Relaxed structures: CdZn4S5

One point defect at a time was put into CdZn4S5: Cd-on-Zn antisite (site 1 of 4); Cd interstitial. The perfect cell has 30 atoms. Its lattice was held, and the atoms relaxed.

CdZn4S5 (Cm), relaxed in HSE06:
{"group": "Cm", "cell": {"a": 12.927, "b": 3.887, "c": 9.563, "beta": 119.29}, "sites": [["Cd", "2a", 0.0019, 0, 0.002], ["S", "2a", 0.0051, 0, 0.2685], ["S", "2a", 0.0963, 0.5, 0.6527], ["S", "2a", 0.2134, 0, 0.0536], ["S", "2a", 0.2971, 0.5, 0.4448], ["S", "2a", 0.3871, 0, 0.8285], ["Zn", "2a", 0.1032, 0.5, 0.4108], ["Zn", "2a", 0.1957, 0, 0.7961], ["Zn", "2a", 0.3048, 0.5, 0.2035], ["Zn", "2a", 0.3954, 0, 0.5895]]}

CdZn4S5 (Cm), relaxed in r2SCAN+D4:
{"group": "Cm", "cell": {"a": 12.811, "b": 3.848, "c": 9.477, "beta": 119.29}, "sites": [["Cd", "2a", 0.0023, 0, 0.0027], ["S", "2a", 0.0056, 0, 0.2703], ["S", "2a", 0.0958, 0.5, 0.653], ["S", "2a", 0.2147, 0, 0.0537], ["S", "2a", 0.2967, 0.5, 0.444], ["S", "2a", 0.3859, 0, 0.8265], ["Zn", "2a", 0.1037, 0.5, 0.412], ["Zn", "2a", 0.1952, 0, 0.7957], ["Zn", "2a", 0.3052, 0.5, 0.2036], ["Zn", "2a", 0.395, 0, 0.5884]]}

A neutral Cd-on-Zn antisite (site 1 of 4) in CdZn4S5 (Cm), 30-atom cell, relaxed in HSE06:
30
Lattice="6.4636 5.8311 0.0085 -6.4636 5.8311 -0.0085 -4.6899 0 8.3342" pbc="T T T"
Cd 6.433 5.839 0.03
Cd -0.031 7.767 0.022
S 2.536 3.887 0.437
S -4.003 5.958 0.364
S 2.46 7.648 0.372
Cd -3.479 3.887 1.68
Zn 2.991 5.804 1.707
Zn -3.472 7.802 1.699
S -1.038 3.887 2.243
S -7.657 5.828 2.245
S -1.193 7.778 2.254
Zn -0.553 1.932 3.427
Zn -0.553 5.842 3.427
Zn -0.627 9.719 3.456
S 1.782 5.84 3.725
S -4.682 7.766 3.717
S -4.779 3.887 3.826
Zn -4.116 1.934 4.947
Zn -4.116 5.841 4.947
Zn -4.126 9.719 4.919
S -1.809 1.963 5.413
S -1.809 5.812 5.413
S -1.842 9.719 5.462
Zn -1.191 3.887 6.626
Zn -7.68 5.854 6.593
Zn -1.216 7.752 6.601
S -5.37 1.944 6.912
S -5.37 5.831 6.912
S -5.345 9.719 6.908
Cd -4.631 3.887 8.314

A neutral Cd-on-Zn antisite (site 1 of 4) in CdZn4S5 (Cm), 30-atom cell, relaxed in PBEsol:
30
Lattice="6.3853 5.7578 0.0072 -6.3853 5.7578 -0.0072 -4.6345 0 8.2327" pbc="T T T"
Cd 6.353 5.764 0.035
Cd -0.032 7.671 0.028
S 2.516 3.839 0.433
S -3.949 5.89 0.355
S 2.436 7.545 0.363
Cd -3.437 3.839 1.657
Zn 2.956 5.73 1.688
Zn -3.43 7.705 1.681
S -1.02 3.839 2.222
S -7.567 5.754 2.23
S -1.181 7.681 2.238
Zn -0.545 1.908 3.39
Zn -0.545 5.769 3.39
Zn -0.621 9.596 3.421
S 1.76 5.767 3.677
S -4.625 7.668 3.67
S -4.725 3.839 3.783
Zn -4.064 1.908 4.882
Zn -4.064 5.769 4.882
Zn -4.077 9.596 4.852
S -1.791 1.94 5.347
S -1.791 5.737 5.347
S -1.826 9.596 5.398
Zn -1.181 3.839 6.545
Zn -7.591 5.781 6.508
Zn -1.206 7.654 6.515
S -5.311 1.918 6.818
S -5.311 5.759 6.818
S -5.284 9.596 6.814
Cd -4.573 3.839 8.212

A neutral Cd-on-Zn antisite (site 1 of 4) in CdZn4S5 (Cm), 30-atom cell, relaxed in r2SCAN:
30
Lattice="6.4266 5.7936 0.0077 -6.4266 5.7936 -0.0077 -4.664 0 8.2948" pbc="T T T"
Cd 6.392 5.8 0.037
Cd -0.035 7.719 0.029
S 2.54 3.862 0.437
S -3.971 5.931 0.356
S 2.455 7.587 0.364
Cd -3.457 3.862 1.669
Zn 2.977 5.765 1.702
Zn -3.449 7.754 1.695
S -1.022 3.862 2.242
S -7.615 5.79 2.252
S -1.189 7.729 2.26
Zn -0.548 1.92 3.419
Zn -0.548 5.804 3.419
Zn -0.626 9.656 3.453
S 1.772 5.803 3.703
S -4.654 7.715 3.696
S -4.757 3.862 3.811
Zn -4.093 1.921 4.918
Zn -4.093 5.804 4.918
Zn -4.104 9.656 4.887
S -1.805 1.953 5.387
S -1.805 5.772 5.387
S -1.84 9.656 5.441
Zn -1.188 3.862 6.593
Zn -7.641 5.819 6.556
Zn -1.214 7.699 6.564
S -5.347 1.929 6.864
S -5.347 5.795 6.864
S -5.319 9.656 6.859
Cd -4.599 3.862 8.272

A neutral Cd-on-Zn antisite (site 1 of 4) in CdZn4S5 (Cm), 30-atom cell, relaxed in r2SCAN+D4:
30
Lattice="6.4054 5.7719 0.0088 -6.4054 5.7719 -0.0088 -4.6471 0 8.259" pbc="T T T"
Cd 6.371 5.777 0.04
Cd -0.035 7.691 0.031
S 2.533 3.848 0.436
S -3.959 5.91 0.353
S 2.447 7.558 0.362
Cd -3.444 3.848 1.659
Zn 2.969 5.743 1.696
Zn -3.437 7.725 1.688
S -1.017 3.848 2.232
S -7.59 5.768 2.244
S -1.185 7.7 2.252
Zn -0.544 1.913 3.405
Zn -0.544 5.782 3.405
Zn -0.623 9.62 3.44
S 1.767 5.782 3.688
S -4.639 7.686 3.679
S -4.741 3.848 3.793
Zn -4.078 1.914 4.896
Zn -4.078 5.782 4.896
Zn -4.09 9.62 4.864
S -1.799 1.946 5.364
S -1.799 5.75 5.364
S -1.835 9.62 5.419
Zn -7.615 5.797 6.525
Zn -1.21 7.671 6.534
Zn -1.184 3.848 6.564
S -5.33 1.922 6.834
S -5.33 5.774 6.834
S -5.301 9.62 6.828
Cd -4.579 3.848 8.235

A neutral Cd interstitial in CdZn4S5 (Cm), 30-atom cell, relaxed in HSE06:
31
Lattice="6.4636 5.8311 0.0085 -6.4636 5.8311 -0.0085 -4.6899 0 8.3342" pbc="T T T"
Cd 0.042 3.772 0.081
S 2.862 4.05 0.39
S 2.509 7.811 0.432
S -3.62 5.779 0.499
Cd 0.791 1.344 0.8
Zn -3.454 3.856 1.748
Zn -3.229 7.889 1.685
Zn 2.961 5.944 1.757
S -7.638 5.842 2.305
S -1.034 7.792 2.267
S -1.232 3.915 2.373
Zn -0.543 2.003 3.474
Zn -0.638 5.837 3.473
Zn -0.541 9.723 3.452
S -4.703 3.832 3.718
S 1.712 5.766 3.661
S -4.623 7.711 3.677
Zn -4.099 9.695 4.815
Zn -4.187 1.84 4.869
Zn -4.129 5.759 4.902
S -1.886 1.799 5.415
S -1.878 5.768 5.441
S -1.857 9.749 5.385
Zn -1.266 3.733 6.456
Zn -1.401 7.802 6.522
Zn -7.61 5.759 6.643
S -5.602 1.811 6.678
S -5.371 9.448 6.719
S -5.285 5.68 6.918
Cd 0.444 5.567 8.067
Cd -4.657 7.658 8.329

A neutral Cd interstitial in CdZn4S5 (Cm), 30-atom cell, relaxed in PBEsol:
31
Lattice="6.3853 5.7578 0.0072 -6.3853 5.7578 -0.0072 -4.6345 0 8.2327" pbc="T T T"
Cd 0.033 7.576 0.004
Cd 0.031 3.726 0.059
S 2.717 3.944 0.385
S 2.491 7.7 0.426
S -3.553 5.692 0.481
Cd 0.752 1.282 0.83
Zn -3.394 3.794 1.713
Zn 2.918 5.83 1.713
Zn -3.212 7.76 1.664
S -1.035 7.689 2.246
S -1.191 3.85 2.324
S -7.582 5.733 2.323
Zn -0.526 1.953 3.428
Zn -0.628 5.758 3.424
Zn -0.527 9.578 3.433
S 1.685 5.702 3.612
S -4.561 7.621 3.644
S -4.629 3.796 3.656
Zn -4.109 1.83 4.783
Zn -4.062 5.693 4.838
Zn -4.055 9.587 4.761
S -1.852 1.79 5.345
S -1.842 9.627 5.329
S -1.836 5.698 5.378
Zn -1.236 3.696 6.4
Zn -1.377 7.705 6.447
Zn -7.515 5.696 6.545
S -5.501 1.868 6.582
S -5.299 9.366 6.659
S -5.22 5.632 6.815
Cd 0.406 5.563 7.971

A neutral Cd interstitial in CdZn4S5 (Cm), 30-atom cell, relaxed in r2SCAN:
31
Lattice="6.4266 5.7936 0.0077 -6.4266 5.7936 -0.0077 -4.664 0 8.2948" pbc="T T T"
Cd 0.032 7.614 0.003
Cd 0.03 3.717 0.053
S 2.785 3.989 0.395
S 2.515 7.746 0.428
S -3.555 5.726 0.494
Cd 0.791 1.297 0.83
Zn -3.408 3.816 1.728
Zn 2.933 5.873 1.74
Zn -3.211 7.823 1.68
S -7.633 5.776 2.338
S -1.032 7.736 2.274
S -1.201 3.872 2.36
Zn -0.547 1.964 3.467
Zn -0.635 5.789 3.46
Zn -0.538 9.645 3.461
S 1.695 5.735 3.639
S -4.666 3.82 3.673
S -4.598 7.667 3.662
Zn -4.146 1.845 4.815
Zn -4.092 9.643 4.794
Zn -4.099 5.723 4.868
S -1.874 1.803 5.403
S -1.864 5.729 5.417
S -1.868 9.693 5.367
Zn -1.249 3.721 6.451
Zn -1.408 7.756 6.48
S -5.575 1.867 6.588
Zn -7.563 5.727 6.603
S -5.336 9.427 6.707
S -5.251 5.654 6.863
Cd 0.453 5.612 8.032

A neutral Cd interstitial in CdZn4S5 (Cm), 30-atom cell, relaxed in r2SCAN+D4:
31
Lattice="6.4054 5.7719 0.0088 -6.4054 5.7719 -0.0088 -4.6471 0 8.259" pbc="T T T"
Cd 0.034 7.585 0.007
Cd 0.025 3.701 0.051
S 2.761 3.967 0.396
S 2.51 7.714 0.427
S -3.532 5.706 0.493
Cd 0.792 1.283 0.829
Zn -3.393 3.798 1.718
Zn 2.924 5.846 1.733
Zn -3.198 7.795 1.674
S -1.192 3.855 2.349
S -7.611 5.749 2.33
S -1.026 7.708 2.269
Zn -0.633 5.767 3.447
Zn -0.542 1.952 3.452
Zn -0.534 9.609 3.453
S 1.686 5.715 3.624
S -4.581 7.639 3.644
S -4.648 3.809 3.652
Zn -4.126 1.841 4.788
Zn -4.083 5.703 4.844
Zn -4.082 9.609 4.773
S -1.866 9.659 5.346
S -1.868 1.795 5.379
S -1.857 5.705 5.398
Zn -1.244 3.705 6.429
Zn -1.41 7.727 6.451
S -5.558 1.876 6.55
Zn -7.536 5.707 6.571
S -5.317 9.393 6.683
S -5.232 5.635 6.83
Cd 0.454 5.605 7.995
